Relaxed structures: Ir5Ni

Hydrostatic pressure was applied to Ir5Ni. The atoms and the lattice relaxed at each pressure.

Ir5Ni (Amm2), relaxed in PBEsol (VASP):
{"group": "Amm2", "cell": {"a": 4.344, "b": 2.706, "c": 13.898}, "sites": [["Ir", "2a", 0, 0, 0.3348], ["Ir", "2a", 0, 0, 0.6623], ["Ir", "2b", 0.5, 0, 0.106], ["Ir", "2b", 0.5, 0, 0.445], ["Ir", "2b", 0.5, 0, 0.778], ["Ni", "2a", 0, 0, 0.9993]]}

Ir5Ni (started in Amm2), at 2 GPa, relaxed in r2SCAN (VASP):
{"group": "Pm", "cell": {"a": 2.714, "b": 4.359, "c": 7.095, "beta": 101.01}, "sites": [["Ir", "1a", 0.3381, 0, 0.6764], ["Ir", "1a", 0.6647, 0, 0.3296], ["Ir", "1b", 0.2217, 0.5, 0.4439], ["Ir", "1b", 0.5549, 0.5, 0.1101], ["Ir", "1b", 0.894, 0.5, 0.7881], ["Ni", "1a", 0.0013, 0, 0.0011]]}

Ir5Ni (started in Amm2), at 2 GPa, relaxed in PBEsol (VASP):
{"group": "Pm", "cell": {"a": 2.701, "b": 4.336, "c": 7.065, "beta": 101.01}, "sites": [["Ir", "1a", 0.3378, 0, 0.6756], ["Ir", "1a", 0.665, 0, 0.3302], ["Ir", "1b", 0.2217, 0.5, 0.444], ["Ir", "1b", 0.5549, 0.5, 0.11], ["Ir", "1b", 0.8939, 0.5, 0.7879], ["Ni", "1a", 0.0013, 0, 0.0015]]}

Ir5Ni (started in Amm2), at 4 GPa, relaxed in r2SCAN (VASP):
{"group": "Pm", "cell": {"a": 2.709, "b": 4.351, "c": 7.082, "beta": 101.01}, "sites": [["Ir", "1a", 0.3382, 0, 0.6765], ["Ir", "1a", 0.6646, 0, 0.3295], ["Ir", "1b", 0.2217, 0.5, 0.444], ["Ir", "1b", 0.5549, 0.5, 0.1101], ["Ir", "1b", 0.894, 0.5, 0.788], ["Ni", "1a", 0.0013, 0, 0.0011]]}

Ir5Ni (started in Amm2), at 4 GPa, relaxed in PBEsol (VASP):
{"group": "Pm", "cell": {"a": 2.696, "b": 4.329, "c": 7.052, "beta": 101.01}, "sites": [["Ir", "1a", 0.3378, 0, 0.6757], ["Ir", "1a", 0.6649, 0, 0.3301], ["Ir", "1b", 0.2217, 0.5, 0.4441], ["Ir", "1b", 0.5549, 0.5, 0.1099], ["Ir", "1b", 0.8939, 0.5, 0.7879], ["Ni", "1a", 0.0014, 0, 0.0015]]}

Ir5Ni (started in Amm2), at 8 GPa, relaxed in r2SCAN (VASP):
{"group": "Pm", "cell": {"a": 2.7, "b": 4.337, "c": 7.056, "beta": 101.02}, "sites": [["Ir", "1a", 0.3382, 0, 0.6767], ["Ir", "1a", 0.6645, 0, 0.3292], ["Ir", "1b", 0.2217, 0.5, 0.4441], ["Ir", "1b", 0.5548, 0.5, 0.1099], ["Ir", "1b", 0.8939, 0.5, 0.7879], ["Ni", "1a", 0.0014, 0, 0.0013]]}

Ir5Ni (started in Amm2), at 8 GPa, relaxed in PBEsol (VASP):
{"group": "Pm", "cell": {"a": 2.687, "b": 4.315, "c": 7.027, "beta": 101.02}, "sites": [["Ir", "1a", 0.338, 0, 0.6759], ["Ir", "1a", 0.6648, 0, 0.3298], ["Ir", "1b", 0.2218, 0.5, 0.4442], ["Ir", "1b", 0.5548, 0.5, 0.1098], ["Ir", "1b", 0.8939, 0.5, 0.7878], ["Ni", "1a", 0.0014, 0, 0.0016]]}
